Relaxed structures: Mg9Si5

In Mg9Si5, one Si atom in 10 (site 1 of 3) was replaced by Ru or Ir. All runs used one cell of 28 atoms, in which the atoms and the lattice relaxed.

Mg9Si5 (P63/m), relaxed in r2SCAN+D3(BJ) (our DFT code):
{"group": "P6_3/m", "cell": {"a": 7.093, "c": 12.192}, "sites": [["Mg", "6h", 0.0723, 0.7267, 0.75], ["Mg", "12i", 0.0844, 0.6789, 0.083], ["Si", "2c", "1/3", "2/3", 0.25], ["Si", "4e", 0, 0, 0.101], ["Si", "4f", "1/3", "2/3", 0.5875]]}

Mg9Si5 (P63/m), relaxed in TM (VASP):
{"group": "P6_3/m", "cell": {"a": 7.086, "c": 12.134}, "sites": [["Mg", "6h", 0.0728, 0.7266, 0.75], ["Mg", "12i", 0.0851, 0.6797, 0.0824], ["Si", "2c", "1/3", "2/3", 0.25], ["Si", "4e", 0, 0, 0.1015], ["Si", "4f", "1/3", "2/3", 0.5886]]}

Ru substituting for Si (site 1 of 3) in Mg9Si5 (P63/m), 1 in 10, relaxed in r2SCAN (our DFT code):
{"group": "P-6", "cell": {"a": 7.171, "c": 12.138}, "sites": [["Mg", "3j", 0.0134, 0.3982, 0], ["Mg", "3k", 0.3205, 0.2654, 0.5], ["Mg", "6l", 0.0693, 0.4174, 0.3306], ["Mg", "6l", 0.2561, 0.2486, 0.1586], ["Ru", "1a", 0, 0, 0], ["Si", "1d", "1/3", "2/3", 0.5], ["Si", "2g", 0, 0, 0.3372], ["Si", "2h", "1/3", "2/3", 0.1641], ["Si", "2i", "2/3", "1/3", 0.1578], ["Si", "2i", "2/3", "1/3", 0.3575]]}

Ru substituting for Si (site 1 of 3) in Mg9Si5 (P63/m), 1 in 10, relaxed in PBEsol (our DFT code):
{"group": "P-6", "cell": {"a": 7.185, "c": 11.988}, "sites": [["Mg", "3j", 0.0074, 0.3921, 0], ["Mg", "3k", 0.3147, 0.2639, 0.5], ["Mg", "6l", 0.0659, 0.4169, 0.329], ["Mg", "6l", 0.2572, 0.2494, 0.1582], ["Ru", "1a", 0, 0, 0], ["Si", "1d", "1/3", "2/3", 0.5], ["Si", "2g", 0, 0, 0.337], ["Si", "2h", "1/3", "2/3", 0.1615], ["Si", "2i", "2/3", "1/3", 0.1603], ["Si", "2i", "2/3", "1/3", 0.3636]]}

Ru substituting for Si (site 1 of 3) in Mg9Si5 (P63/m), 1 in 10, relaxed in r2SCAN+D3(BJ) (our DFT code):
{"group": "P-6", "cell": {"a": 7.123, "c": 12.034}, "sites": [["Mg", "3j", 0.0122, 0.3988, 0], ["Mg", "3k", 0.3193, 0.2646, 0.5], ["Mg", "6l", 0.0689, 0.4175, 0.3303], ["Mg", "6l", 0.2563, 0.2487, 0.1589], ["Ru", "1a", 0, 0, 0], ["Si", "1d", "1/3", "2/3", 0.5], ["Si", "2g", 0, 0, 0.3372], ["Si", "2h", "1/3", "2/3", 0.1635], ["Si", "2i", "2/3", "1/3", 0.1575], ["Si", "2i", "2/3", "1/3", 0.3584]]}

Ru substituting for Si (site 1 of 3) in Mg9Si5 (P63/m), 1 in 10, relaxed in TM (VASP):
{"group": "P-6", "cell": {"a": 7.13, "c": 11.94}, "sites": [["Mg", "3j", 0.009, 0.3968, 0], ["Mg", "3k", 0.3152, 0.2633, 0.5], ["Mg", "6l", 0.067, 0.4179, 0.3292], ["Mg", "6l", 0.2577, 0.2492, 0.1602], ["Ru", "1a", 0, 0, 0], ["Si", "1d", "1/3", "2/3", 0.5], ["Si", "2g", 0, 0, 0.3375], ["Si", "2h", "1/3", "2/3", 0.1614], ["Si", "2i", "2/3", "1/3", 0.1589], ["Si", "2i", "2/3", "1/3", 0.3624]]}

Ru substituting for Si (site 1 of 3) in Mg9Si5 (P63/m), 1 in 10, relaxed in HSEsol (our DFT code):
{"group": "P-6", "cell": {"a": 7.137, "c": 12.071}, "sites": [["Mg", "3j", 0.0133, 0.3968, 0], ["Mg", "3k", 0.3214, 0.2655, 0.5], ["Mg", "6l", 0.0698, 0.4177, 0.3307], ["Mg", "6l", 0.2561, 0.2478, 0.1592], ["Ru", "1a", 0, 0, 0], ["Si", "1d", "1/3", "2/3", 0.5], ["Si", "2g", 0, 0, 0.3375], ["Si", "2h", "1/3", "2/3", 0.1631], ["Si", "2i", "2/3", "1/3", 0.1558], ["Si", "2i", "2/3", "1/3", 0.3564]]}

Ru substituting for Si (site 1 of 3) in Mg9Si5 (P63/m), 1 in 10, relaxed in HSE06 (our DFT code):
{"group": "P-6", "cell": {"a": 7.168, "c": 12.143}, "sites": [["Mg", "3j", 0.0146, 0.3977, 0], ["Mg", "3k", 0.3224, 0.2662, 0.5], ["Mg", "6l", 0.07, 0.4176, 0.3311], ["Mg", "6l", 0.2564, 0.2479, 0.1596], ["Ru", "1a", 0, 0, 0], ["Si", "1d", "1/3", "2/3", 0.5], ["Si", "2g", 0, 0, 0.3377], ["Si", "2h", "1/3", "2/3", 0.1636], ["Si", "2i", "2/3", "1/3", 0.1553], ["Si", "2i", "2/3", "1/3", 0.3556]]}

Ir substituting for Si (site 1 of 3) in Mg9Si5 (P63/m), 1 in 10, relaxed in r2SCAN (our DFT code):
{"group": "P-6", "cell": {"a": 7.187, "c": 12.08}, "sites": [["Ir", "1a", 0, 0, 0], ["Mg", "3j", 0.0086, 0.3928, 0], ["Mg", "3k", 0.3218, 0.2666, 0.5], ["Mg", "6l", 0.0689, 0.4175, 0.3299], ["Mg", "6l", 0.2584, 0.251, 0.1576], ["Si", "1d", "1/3", "2/3", 0.5], ["Si", "2g", 0, 0, 0.3356], ["Si", "2h", "1/3", "2/3", 0.1626], ["Si", "2i", "2/3", "1/3", 0.1567], ["Si", "2i", "2/3", "1/3", 0.3576]]}

Ir substituting for Si (site 1 of 3) in Mg9Si5 (P63/m), 1 in 10, relaxed in PBEsol (our DFT code):
{"group": "P-6", "cell": {"a": 7.229, "c": 11.83}, "sites": [["Ir", "1a", 0, 0, 0], ["Mg", "3j", 0.0009, 0.3846, 0], ["Mg", "3k", 0.3151, 0.2649, 0.5], ["Mg", "6l", 0.0635, 0.4153, 0.3277], ["Mg", "6l", 0.26, 0.252, 0.1567], ["Si", "1d", "1/3", "2/3", 0.5], ["Si", "2g", 0, 0, 0.3357], ["Si", "2h", "1/3", "2/3", 0.1589], ["Si", "2i", "2/3", "1/3", 0.1575], ["Si", "2i", "2/3", "1/3", 0.3639]]}

Ir substituting for Si (site 1 of 3) in Mg9Si5 (P63/m), 1 in 10, relaxed in r2SCAN+D3(BJ) (our DFT code):
{"group": "P-6", "cell": {"a": 7.137, "c": 11.983}, "sites": [["Ir", "1a", 0, 0, 0], ["Mg", "3j", 0.0087, 0.3943, 0], ["Mg", "3k", 0.3205, 0.2655, 0.5], ["Mg", "6l", 0.0687, 0.4178, 0.3298], ["Mg", "6l", 0.2588, 0.251, 0.1581], ["Si", "1d", "1/3", "2/3", 0.5], ["Si", "2g", 0, 0, 0.3359], ["Si", "2h", "1/3", "2/3", 0.1623], ["Si", "2i", "2/3", "1/3", 0.1564], ["Si", "2i", "2/3", "1/3", 0.3584]]}

Ir substituting for Si (site 1 of 3) in Mg9Si5 (P63/m), 1 in 10, relaxed in TM (VASP):
{"group": "P-6", "cell": {"a": 7.178, "c": 11.763}, "sites": [["Ir", "1a", 0, 0, 0], ["Mg", "3j", 0.0013, 0.3877, 0], ["Mg", "3k", 0.3138, 0.264, 0.5], ["Mg", "6l", 0.0635, 0.4162, 0.3274], ["Mg", "6l", 0.2605, 0.2522, 0.158], ["Si", "1d", "1/3", "2/3", 0.5], ["Si", "2g", 0, 0, 0.3356], ["Si", "2h", "1/3", "2/3", 0.1584], ["Si", "2i", "2/3", "1/3", 0.1577], ["Si", "2i", "2/3", "1/3", 0.3647]]}

Ir substituting for Si (site 1 of 3) in Mg9Si5 (P63/m), 1 in 10, relaxed in HSEsol (our DFT code):
{"group": "P-6", "cell": {"a": 7.152, "c": 12.024}, "sites": [["Ir", "1a", 0, 0, 0], ["Mg", "3j", 0.0091, 0.3932, 0], ["Mg", "3k", 0.3224, 0.2666, 0.5], ["Mg", "6l", 0.0694, 0.418, 0.3301], ["Mg", "6l", 0.2588, 0.2507, 0.1585], ["Si", "1d", "1/3", "2/3", 0.5], ["Si", "2g", 0, 0, 0.3357], ["Si", "2h", "1/3", "2/3", 0.162], ["Si", "2i", "2/3", "1/3", 0.1557], ["Si", "2i", "2/3", "1/3", 0.3572]]}

Ir substituting for Si (site 1 of 3) in Mg9Si5 (P63/m), 1 in 10, relaxed in HSE06 (our DFT code):
{"group": "P-6", "cell": {"a": 7.181, "c": 12.103}, "sites": [["Ir", "1a", 0, 0, 0], ["Mg", "3j", 0.0102, 0.3941, 0], ["Mg", "3k", 0.3233, 0.267, 0.5], ["Mg", "6l", 0.0698, 0.4179, 0.3305], ["Mg", "6l", 0.259, 0.2507, 0.1587], ["Si", "1d", "1/3", "2/3", 0.5], ["Si", "2g", 0, 0, 0.3358], ["Si", "2h", "1/3", "2/3", 0.1626], ["Si", "2i", "2/3", "1/3", 0.1555], ["Si", "2i", "2/3", "1/3", 0.3564]]}
